Relaxed structures: Tl2Ga2AlSb5

In Tl2Ga2AlSb5, every Sb atom was replaced by N or As. Each began in the structure of Tl2Ga2AlSb5, and the atoms and the lattice relaxed within its symmetry.

Tl2Ga2AlSb5 (R3m), relaxed in r2SCAN+SOC:
{"group": "R3m", "cell": {"a": 4.489, "c": 55.174}, "sites": [["Al", "3a", 0, 0, 0.6014], ["Ga", "3a", 0, 0, 0.7997], ["Ga", "3a", 0, 0, 0.9984], ["Sb", "3a", 0, 0, 0.0465], ["Sb", "3a", 0, 0, 0.2533], ["Sb", "3a", 0, 0, 0.4517], ["Sb", "3a", 0, 0, 0.6501], ["Sb", "3a", 0, 0, 0.8479], ["Tl", "3a", 0, 0, 0.2012], ["Tl", "3a", 0, 0, 0.3998]]}

Tl2Ga2AlSb5 (R3m), relaxed in HSEsol:
{"group": "R3m", "cell": {"a": 4.445, "c": 54.538}, "sites": [["Al", "3a", 0, 0, 0.3987], ["Ga", "3a", 0, 0, 0.0015], ["Ga", "3a", 0, 0, 0.2002], ["Sb", "3a", 0, 0, 0.152], ["Sb", "3a", 0, 0, 0.3498], ["Sb", "3a", 0, 0, 0.5484], ["Sb", "3a", 0, 0, 0.7469], ["Sb", "3a", 0, 0, 0.9534], ["Tl", "3a", 0, 0, 0.6003], ["Tl", "3a", 0, 0, 0.7989]]}

Tl2Ga2AlN5 (R3m), relaxed in PBEsol:
{"group": "R3m", "cell": {"a": 3.327, "c": 41.835}, "sites": [["Al", "3a", 0, 0, 0.6032], ["Ga", "3a", 0, 0, 0.8004], ["Ga", "3a", 0, 0, 0.9965], ["N", "3a", 0, 0, 0.042], ["N", "3a", 0, 0, 0.2575], ["N", "3a", 0, 0, 0.4531], ["N", "3a", 0, 0, 0.6482], ["N", "3a", 0, 0, 0.846], ["Tl", "3a", 0, 0, 0.2036], ["Tl", "3a", 0, 0, 0.3995]]}

Tl2Ga2AlN5 (R3m), relaxed in r2SCAN+SOC:
{"group": "R3m", "cell": {"a": 3.325, "c": 41.897}, "sites": [["Al", "3a", 0, 0, 0.6033], ["Ga", "3a", 0, 0, 0.8004], ["Ga", "3a", 0, 0, 0.9965], ["N", "3a", 0, 0, 0.0419], ["N", "3a", 0, 0, 0.2575], ["N", "3a", 0, 0, 0.4531], ["N", "3a", 0, 0, 0.6481], ["N", "3a", 0, 0, 0.8459], ["Tl", "3a", 0, 0, 0.2036], ["Tl", "3a", 0, 0, 0.3995]]}

Tl2Ga2AlN5 (R3m), relaxed in HSE06:
{"group": "R3m", "cell": {"a": 3.327, "c": 41.656}, "sites": [["Al", "3a", 0, 0, 0.3967], ["Ga", "3a", 0, 0, 0.0034], ["Ga", "3a", 0, 0, 0.1996], ["N", "3a", 0, 0, 0.1537], ["N", "3a", 0, 0, 0.3517], ["N", "3a", 0, 0, 0.5471], ["N", "3a", 0, 0, 0.7429], ["N", "3a", 0, 0, 0.9576], ["Tl", "3a", 0, 0, 0.6007], ["Tl", "3a", 0, 0, 0.7967]]}

Tl2Ga2AlN5 (R3m), relaxed in HSEsol:
{"group": "R3m", "cell": {"a": 3.302, "c": 41.372}, "sites": [["Al", "3a", 0, 0, 0.6033], ["Ga", "3a", 0, 0, 0.8004], ["Ga", "3a", 0, 0, 0.9967], ["N", "3a", 0, 0, 0.0424], ["N", "3a", 0, 0, 0.257], ["N", "3a", 0, 0, 0.4529], ["N", "3a", 0, 0, 0.6483], ["N", "3a", 0, 0, 0.8462], ["Tl", "3a", 0, 0, 0.2033], ["Tl", "3a", 0, 0, 0.3994]]}

Tl2Ga2AlAs5 (R3m), relaxed in PBEsol:
{"group": "R3m", "cell": {"a": 4.161, "c": 51.163}, "sites": [["Al", "3a", 0, 0, 0.6017], ["As", "3a", 0, 0, 0.0457], ["As", "3a", 0, 0, 0.2541], ["As", "3a", 0, 0, 0.452], ["As", "3a", 0, 0, 0.6498], ["As", "3a", 0, 0, 0.8476], ["Ga", "3a", 0, 0, 0.7999], ["Ga", "3a", 0, 0, 0.998], ["Tl", "3a", 0, 0, 0.2016], ["Tl", "3a", 0, 0, 0.3996]]}

Tl2Ga2AlAs5 (R3m), relaxed in r2SCAN+SOC:
{"group": "R3m", "cell": {"a": 4.163, "c": 51.24}, "sites": [["Al", "3a", 0, 0, 0.3983], ["As", "3a", 0, 0, 0.1523], ["As", "3a", 0, 0, 0.3502], ["As", "3a", 0, 0, 0.5481], ["As", "3a", 0, 0, 0.746], ["As", "3a", 0, 0, 0.9543], ["Ga", "3a", 0, 0, 0.0019], ["Ga", "3a", 0, 0, 0.2001], ["Tl", "3a", 0, 0, 0.6004], ["Tl", "3a", 0, 0, 0.7984]]}

Tl2Ga2AlAs5 (R3m), relaxed in HSE06:
{"group": "R3m", "cell": {"a": 4.172, "c": 51.274}, "sites": [["Al", "3a", 0, 0, 0.3983], ["As", "3a", 0, 0, 0.1522], ["As", "3a", 0, 0, 0.3502], ["As", "3a", 0, 0, 0.5481], ["As", "3a", 0, 0, 0.746], ["As", "3a", 0, 0, 0.9541], ["Ga", "3a", 0, 0, 0.0019], ["Ga", "3a", 0, 0, 0.2], ["Tl", "3a", 0, 0, 0.6005], ["Tl", "3a", 0, 0, 0.7985]]}

Tl2Ga2AlAs5 (R3m), relaxed in HSEsol:
{"group": "R3m", "cell": {"a": 4.132, "c": 50.765}, "sites": [["Al", "3a", 0, 0, 0.6016], ["As", "3a", 0, 0, 0.0459], ["As", "3a", 0, 0, 0.2538], ["As", "3a", 0, 0, 0.4519], ["As", "3a", 0, 0, 0.6499], ["As", "3a", 0, 0, 0.8478], ["Ga", "3a", 0, 0, 0.7999], ["Ga", "3a", 0, 0, 0.9981], ["Tl", "3a", 0, 0, 0.2015], ["Tl", "3a", 0, 0, 0.3996]]}

Tl2Ga2AlAs5 (R3m), held on the lattice of Tl2Ga2AlSb5, relaxed in r2SCAN:
{"group": "R3m", "cell": {"a": 4.496, "c": 55.256}, "sites": [["Al", "3a", 0, 0, 0.3975], ["As", "3a", 0, 0, 0.1522], ["As", "3a", 0, 0, 0.3504], ["As", "3a", 0, 0, 0.548], ["As", "3a", 0, 0, 0.7455], ["As", "3a", 0, 0, 0.9546], ["Ga", "3a", 0, 0, 0.0016], ["Ga", "3a", 0, 0, 0.1994], ["Tl", "3a", 0, 0, 0.6015], ["Tl", "3a", 0, 0, 0.7991]]}

Tl2Ga2AlAs5 (R3m), held on the lattice of Tl2Ga2AlSb5, relaxed in PBEsol:
{"group": "R3m", "cell": {"a": 4.475, "c": 54.996}, "sites": [["Al", "3a", 0, 0, 0.3977], ["As", "3a", 0, 0, 0.1522], ["As", "3a", 0, 0, 0.3503], ["As", "3a", 0, 0, 0.5481], ["As", "3a", 0, 0, 0.7458], ["As", "3a", 0, 0, 0.9544], ["Ga", "3a", 0, 0, 0.0016], ["Ga", "3a", 0, 0, 0.1996], ["Tl", "3a", 0, 0, 0.6013], ["Tl", "3a", 0, 0, 0.7991]]}

Tl2Ga2AlAs5 (R3m), held on the lattice of Tl2Ga2AlSb5, relaxed in r2SCAN+SOC:
{"group": "R3m", "cell": {"a": 4.489, "c": 55.174}, "sites": [["Al", "3a", 0, 0, 0.6023], ["As", "3a", 0, 0, 0.0457], ["As", "3a", 0, 0, 0.2543], ["As", "3a", 0, 0, 0.4519], ["As", "3a", 0, 0, 0.6496], ["As", "3a", 0, 0, 0.8479], ["Ga", "3a", 0, 0, 0.8005], ["Ga", "3a", 0, 0, 0.9984], ["Tl", "3a", 0, 0, 0.2009], ["Tl", "3a", 0, 0, 0.3986]]}

Tl2Ga2AlAs5 (R3m), held on the lattice of Tl2Ga2AlSb5, relaxed in HSE06:
{"group": "R3m", "cell": {"a": 4.491, "c": 55.137}, "sites": [["Al", "3a", 0, 0, 0.3977], ["As", "3a", 0, 0, 0.1519], ["As", "3a", 0, 0, 0.3504], ["As", "3a", 0, 0, 0.5483], ["As", "3a", 0, 0, 0.7459], ["As", "3a", 0, 0, 0.9542], ["Ga", "3a", 0, 0, 0.0016], ["Ga", "3a", 0, 0, 0.1995], ["Tl", "3a", 0, 0, 0.6014], ["Tl", "3a", 0, 0, 0.7991]]}

Tl2Ga2AlAs5 (R3m), held on the lattice of Tl2Ga2AlSb5, relaxed in HSEsol:
{"group": "R3m", "cell": {"a": 4.445, "c": 54.537}, "sites": [["Al", "3a", 0, 0, 0.6021], ["As", "3a", 0, 0, 0.046], ["As", "3a", 0, 0, 0.2538], ["As", "3a", 0, 0, 0.4517], ["As", "3a", 0, 0, 0.6498], ["As", "3a", 0, 0, 0.848], ["Ga", "3a", 0, 0, 0.8004], ["Ga", "3a", 0, 0, 0.9986], ["Tl", "3a", 0, 0, 0.2008], ["Tl", "3a", 0, 0, 0.3987]]}
